Relaxed structures: ZnS

In ZnS, every S atom was replaced by O, Se or Te. Each began in the structure of ZnS, and the atoms and the lattice relaxed within its symmetry.

ZnS (P63mc), relaxed in RPBE (Quantum ESPRESSO):
{"group": "P6_3mc", "cell": {"a": 3.888, "c": 12.718}, "sites": [["S", "2a", 0, 0, 0.1873], ["S", "2b", "1/3", "2/3", 0.4376], ["Zn", "2a", 0, 0, 0], ["Zn", "2b", "1/3", "2/3", 0.25]]}

ZnSe (P63mc), held on the lattice of ZnS, relaxed in r2SCAN (VASP):
{"group": "P6_3mc", "cell": {"a": 3.81, "c": 12.466}, "sites": [["Se", "2a", 0, 0, 0.1872], ["Se", "2b", "1/3", "2/3", 0.4376], ["Zn", "2a", 0, 0, 0.0002], ["Zn", "2b", "1/3", "2/3", 0.25]]}
